Crystal record: MnZnF4 (C2/c)

MnZnF4 was modelled from MnZnF4 (Pnc2) by rearranging the Mn and Zn atoms into a pattern of space group P-1, then relaxing it anew from a structure of space group C2/c.

Method
Structure relaxed by r2SCAN in our DFT code. Relaxed separately: the hybrid HSE06 (our DFT code).

Computing times, on virtual CPUs of a shared Intel Xeon server
Method | k-points | One run
r2SCAN (our DFT code) | 5×5×5 | 3.3 min on 4 CPUs
HSE06 (our DFT code) | 3×3×3 | 5.5 min on 1 CPU
r2SCAN50 (our DFT code) | 3×3×3 | 3.9 min on 4 CPUs
PBEsol+DMFT (w2dynamics) | 8×8×8 | not given
One run is the wall time to compute the 12-atom cell from scratch, at fixed geometry with those k-points, plus any analysis of its bands, orbitals and charges, which differs between methods. Semilocal runs correct the energies, forces and stresses of HSE06 (our DFT code) and r2SCAN50 (our DFT code) for a coarse k-mesh, and a single run's time leaves them out. DMFT's k-points and times are for primitive cells, which can have fewer atoms, and one run covers its bands and all the iterations of its loop.

The formation energy's elemental references include antiferromagnetic fcc Mn. The HSE06 k-mesh is coarse, which can put its gap about 0.05 eV off. Bulk MnZnF4 (C2/c) was computed with parallel spins. At its relaxed geometry under PBEsol, the lower of two antiparallel starts ends within 15 meV per magnetic atom, so the true order is left open.

Structure
The crystal is monoclinic (C2/c). Its primitive cell in extended XYZ format, in Å:
12
Lattice="5.5591 -2.6498 0.0019 5.5591 2.6498 0.0019 -1.9356 0 4.7226" pbc="T T T"
F -0.043 0.419 3.086
F 9.225 -0.419 1.64
F 8.257 0.419 4.002
F 0.925 -0.419 0.725
F 6.671 -0.438 1.034
F 2.512 0.438 3.692
F 3.48 -0.438 1.331
F 5.703 0.438 3.396
Mn 2.78 1.325 0.001
Mn 1.812 -1.325 2.362
Zn 5.075 -1.568 1.183
Zn 4.107 1.568 3.544

Properties
Property | Method and value
Band gap (eV) | r2SCAN gives 2.27, HSE06 gives 4.10
Formation energy (eV/atom) | r2SCAN gives −2.695, HSE06 gives −2.644
Spin moment per atom (μB) | r2SCAN gives 0.83, HSE06 gives 0.83
Volume per atom (Å³) | r2SCAN gives 11.60, HSE06 gives 11.94

In r2SCAN the valence edge is mainly Mn d; the conduction edge is mainly Mn s, Zn s and F s. In GPAW, PBEsol gives a band gap of 1.05 eV (while in our DFT code it gives 1.20 eV). r2SCAN50 typically makes a semiconductor's gap 2.2 eV too wide. The hybrid r2SCAN50 in our DFT code disagrees on the band gap, giving 8.86 eV. PBEsol in our DFT code disagrees on the band gap, giving 1.20 eV. Dynamical mean-field theory (PBEsol+DMFT in w2dynamics; U = 6.8 eV and J = 0.76 eV on Mn d; a static U of 12 eV on F p) describes the paramagnet at 600 K. Such results depend on U and J, and a gap is typically 0.6 eV off. The paramagnet is an insulator, whose gap is set by a wide band with few states. It has a gap of about 5.6 eV and unscreened d moments of up to 4.9 μB.

Stability
At 0 K, PBEsol in our DFT code finds it unstable, with imaginary vibration at the zone centre (down to 49i cm⁻¹). In r2SCAN another structure, of space group Pnc2, lies 46 meV/atom lower.